Relaxed structures: As2S2Se

Biaxial strain was applied to As2S2Se in the (0001) plane. Positive strain is tensile. Indices refer to the conventional cell of the ordered crystal (R-3m). The atoms and the rest of the lattice relaxed, so that the only stress is the imposed one.

As2S2Se (R-3m), unstable to distortion according to a learned potential, relaxed in rev-vdW-DF2 (VASP):
{"group": "R-3m", "cell": {"a": 3.691, "c": 27.101}, "sites": [["As", "6c", 0, 0, 0.4], ["S", "6c", 0, 0, 0.2168], ["Se", "3a", 0, 0, 0]]}

As2S2Se (R-3m), -0.75% biaxial strain in the (0001) plane, relaxed in HSE06+D3 (VASP):
{"group": "R-3m", "cell": {"a": 3.608, "c": 27.901}, "sites": [["As", "6c", 0, 0, 0.3977], ["S", "6c", 0, 0, 0.2214], ["Se", "3a", 0, 0, 0]]}

As2S2Se (R-3m), -0.75% biaxial strain in the (0001) plane, relaxed in rev-vdW-DF2 (VASP):
{"group": "R-3m", "cell": {"a": 3.664, "c": 27.303}, "sites": [["As", "6c", 0, 0, 0.3999], ["S", "6c", 0, 0, 0.2169], ["Se", "3a", 0, 0, 0]]}

As2S2Se (R-3m), -0.75% biaxial strain in the (0001) plane, relaxed in r2SCAN+D3(BJ) (VASP):
{"group": "R-3m", "cell": {"a": 3.627, "c": 27.524}, "sites": [["As", "6c", 0, 0, 0.3987], ["S", "6c", 0, 0, 0.2192], ["Se", "3a", 0, 0, 0]]}

As2S2Se (R-3m), +0.75% biaxial strain in the (0001) plane, relaxed in HSE06+D3 (VASP):
{"group": "R-3m", "cell": {"a": 3.663, "c": 27.558}, "sites": [["As", "6c", 0, 0, 0.3979], ["S", "6c", 0, 0, 0.2214], ["Se", "3a", 0, 0, 0]]}

As2S2Se (R-3m), +0.75% biaxial strain in the (0001) plane, relaxed in rev-vdW-DF2 (VASP):
{"group": "R-3m", "cell": {"a": 3.719, "c": 26.897}, "sites": [["As", "6c", 0, 0, 0.4002], ["S", "6c", 0, 0, 0.2166], ["Se", "3a", 0, 0, 0]]}

As2S2Se (R-3m), +0.75% biaxial strain in the (0001) plane, relaxed in r2SCAN+D3(BJ) (VASP):
{"group": "R-3m", "cell": {"a": 3.682, "c": 27.162}, "sites": [["As", "6c", 0, 0, 0.3989], ["S", "6c", 0, 0, 0.219], ["Se", "3a", 0, 0, 0]]}

As2S2Se (R-3m), +1.5% biaxial strain in the (0001) plane, relaxed in HSE06+D3 (VASP):
{"group": "R-3m", "cell": {"a": 3.69, "c": 27.385}, "sites": [["As", "6c", 0, 0, 0.398], ["S", "6c", 0, 0, 0.2214], ["Se", "3a", 0, 0, 0]]}

As2S2Se (R-3m), +1.5% biaxial strain in the (0001) plane, relaxed in rev-vdW-DF2 (VASP):
{"group": "R-3m", "cell": {"a": 3.747, "c": 26.684}, "sites": [["As", "6c", 0, 0, 0.4004], ["S", "6c", 0, 0, 0.2164], ["Se", "3a", 0, 0, 0]]}

As2S2Se (R-3m), +1.5% biaxial strain in the (0001) plane, relaxed in r2SCAN+D3(BJ) (VASP):
{"group": "R-3m", "cell": {"a": 3.709, "c": 26.989}, "sites": [["As", "6c", 0, 0, 0.399], ["S", "6c", 0, 0, 0.219], ["Se", "3a", 0, 0, 0]]}

As2S2Se (R-3m), +1.5% biaxial strain in the (0001) plane, other dimensions held, relaxed in HSE06+D3 (VASP):
{"group": "R-3m", "cell": {"a": 3.69, "c": 27.732}, "sites": [["As", "6c", 0, 0, 0.3973], ["S", "6c", 0, 0, 0.2226], ["Se", "3a", 0, 0, 0]]}

As2S2Se (R-3m), +1.5% biaxial strain in the (0001) plane, other dimensions held, relaxed in rev-vdW-DF2 (VASP):
{"group": "R-3m", "cell": {"a": 3.747, "c": 27.1}, "sites": [["As", "6c", 0, 0, 0.3997], ["S", "6c", 0, 0, 0.2178], ["Se", "3a", 0, 0, 0]]}

As2S2Se (R-3m), +1.5% biaxial strain in the (0001) plane, other dimensions held, relaxed in r2SCAN+D3(BJ) (VASP):
{"group": "R-3m", "cell": {"a": 3.709, "c": 27.35}, "sites": [["As", "6c", 0, 0, 0.3984], ["S", "6c", 0, 0, 0.2202], ["Se", "3a", 0, 0, 0]]}
